Relaxed structures: BaSr

One point defect at a time was put into BaSr: Ba vacancy; Sr-on-Ba antisite; N interstitial. The perfect cell has 36 atoms. Its lattice was held, and the atoms relaxed.

A neutral Ba vacancy in BaSr (P63/mmc), 36-atom cell, relaxed in r2SCAN:
{"group": "P-6m2", "cell": {"a": 13.185, "c": 14.55}, "sites": [["Ba", "1c", "1/3", "2/3", 0], ["Ba", "1e", "2/3", "1/3", 0], ["Ba", "3k", 0.1101, 0.2203, 0.5], ["Ba", "3k", 0.1109, 0.5554, 0.5], ["Ba", "3k", 0.4437, 0.2219, 0.5], ["Ba", "6l", 0.0006, 0.3288, 0], ["Sr", "6n", 0.2206, 0.1103, 0.2498], ["Sr", "6n", 0.2229, 0.4459, 0.2512], ["Sr", "6n", 0.5552, 0.1104, 0.2476]]}

A neutral Ba vacancy in BaSr (P63/mmc), 36-atom cell, relaxed in PBEsol:
{"group": "P-6m2", "cell": {"a": 12.769, "c": 14.03}, "sites": [["Ba", "1c", "1/3", "2/3", 0], ["Ba", "1e", "2/3", "1/3", 0], ["Ba", "3k", 0.1102, 0.2204, 0.5], ["Ba", "3k", 0.1109, 0.5555, 0.5], ["Ba", "3k", 0.4431, 0.2215, 0.5], ["Ba", "6l", 0.0003, 0.3296, 0], ["Sr", "6n", 0.2207, 0.1104, 0.2493], ["Sr", "6n", 0.2228, 0.4457, 0.2513], ["Sr", "6n", 0.5551, 0.1102, 0.248]]}

A neutral Sr-on-Ba antisite in BaSr (P63/mmc), 36-atom cell, relaxed in r2SCAN:
{"group": "P-6m2", "cell": {"a": 13.185, "c": 14.55}, "sites": [["Ba", "1c", "1/3", "2/3", 0], ["Ba", "1e", "2/3", "1/3", 0], ["Ba", "3k", 0.1107, 0.2213, 0.5], ["Ba", "3k", 0.1117, 0.5559, 0.5], ["Ba", "3k", 0.4441, 0.2221, 0.5], ["Ba", "6l", 0.3319, 0.0002, 0], ["Sr", "1a", 0, 0, 0], ["Sr", "6n", 0.2206, 0.1103, 0.2484], ["Sr", "6n", 0.2224, 0.4447, 0.2503], ["Sr", "6n", 0.5556, 0.1111, 0.2497]]}

A neutral Sr-on-Ba antisite in BaSr (P63/mmc), 36-atom cell, relaxed in PBEsol:
{"group": "P-6m2", "cell": {"a": 12.769, "c": 14.03}, "sites": [["Ba", "1c", "1/3", "2/3", 0], ["Ba", "1e", "2/3", "1/3", 0], ["Ba", "3k", 0.1108, 0.2216, 0.5], ["Ba", "3k", 0.1116, 0.5558, 0.5], ["Ba", "3k", 0.4441, 0.2221, 0.5], ["Ba", "6l", 0.3325, 0.0002, 0], ["Sr", "1a", 0, 0, 0], ["Sr", "6n", 0.2213, 0.1106, 0.2491], ["Sr", "6n", 0.2223, 0.4446, 0.2502], ["Sr", "6n", 0.5555, 0.111, 0.2498]]}

A neutral N interstitial in BaSr (P63/mmc), 36-atom cell, relaxed in r2SCAN:
{"group": "P3m1", "cell": {"a": 13.185, "c": 14.55}, "sites": [["Ba", "1a", 0, 0, 0.7588], ["Ba", "1b", "1/3", "2/3", 0.7494], ["Ba", "1c", "2/3", "1/3", 0.7539], ["Ba", "3d", 0.1976, 0.0988, 0.267], ["Ba", "3d", 0.2237, 0.4474, 0.2468], ["Ba", "3d", 0.5557, 0.1114, 0.2504], ["Ba", "6e", 0.0001, 0.3317, 0.7457], ["N", "1a", 0, 0, 0.3882], ["Sr", "3d", 0.0962, 0.1924, 0.4873], ["Sr", "3d", 0.1107, 0.2215, 0.0031], ["Sr", "3d", 0.1108, 0.5554, 0.9963], ["Sr", "3d", 0.1121, 0.556, 0.4967], ["Sr", "3d", 0.4415, 0.2207, 0.0014], ["Sr", "3d", 0.4485, 0.2242, 0.5011]]}

A neutral N interstitial in BaSr (P63/mmc), 36-atom cell, relaxed in PBEsol:
{"group": "P3m1", "cell": {"a": 12.769, "c": 14.03}, "sites": [["Ba", "1a", 0, 0, 0.7583], ["Ba", "1b", "1/3", "2/3", 0.7491], ["Ba", "1c", "2/3", "1/3", 0.7521], ["Ba", "3d", 0.2004, 0.1002, 0.2637], ["Ba", "3d", 0.2232, 0.4464, 0.2474], ["Ba", "3d", 0.5557, 0.1113, 0.251], ["Ba", "6e", 0.3324, 0.0002, 0.7467], ["N", "1a", 0, 0, 0.3887], ["Sr", "3d", 0.0977, 0.1953, 0.4884], ["Sr", "3d", 0.1109, 0.2218, 0.002], ["Sr", "3d", 0.1109, 0.5555, 0.9974], ["Sr", "3d", 0.1116, 0.5558, 0.4974], ["Sr", "3d", 0.4426, 0.2213, 0.0009], ["Sr", "3d", 0.4475, 0.2237, 0.5007]]}
